Relaxed structures: Mn3Si4

In Mn3Si4, the spins of the Mn atoms were started parallel, alternating in sign from one plane of Mn to the next, or absent. The atoms, the lattice and the sizes of the moments relaxed in each state.

Mn3Si4 (I4/mmm), spins ferromagnetic, relaxed in PBEsol (VASP):
{"group": "I4/mmm", "cell": {"a": 2.874, "c": 18.41}, "sites": [["Mn", "2a", 0, 0, 0], ["Mn", "4e", 0, 0, 0.1499], ["Si", "4e", 0, 0, 0.2896], ["Si", "4e", 0, 0, 0.4284]]}

Mn3Si4 (I4/mmm), spins alternating (100) planes, relaxed in PBEsol (VASP):
{"group": "I4/mmm", "cell": {"a": 2.872, "c": 18.419}, "sites": [["Mn", "2a", 0, 0, 0], ["Mn", "4e", 0, 0, 0.1498], ["Si", "4e", 0, 0, 0.2896], ["Si", "4e", 0, 0, 0.4284]]}

Mn3Si4 (I4/mmm), spins alternating (110) planes, relaxed in PBEsol (VASP):
{"group": "I4/mmm", "cell": {"a": 2.872, "c": 18.421}, "sites": [["Mn", "2a", 0, 0, 0], ["Mn", "4e", 0, 0, 0.1499], ["Si", "4e", 0, 0, 0.2896], ["Si", "4e", 0, 0, 0.4284]]}

Mn3Si4 (I4/mmm), no spin, relaxed in PBEsol (VASP):
{"group": "I4/mmm", "cell": {"a": 2.873, "c": 18.415}, "sites": [["Mn", "2a", 0, 0, 0], ["Mn", "4e", 0, 0, 0.1498], ["Si", "4e", 0, 0, 0.2896], ["Si", "4e", 0, 0, 0.4285]]}
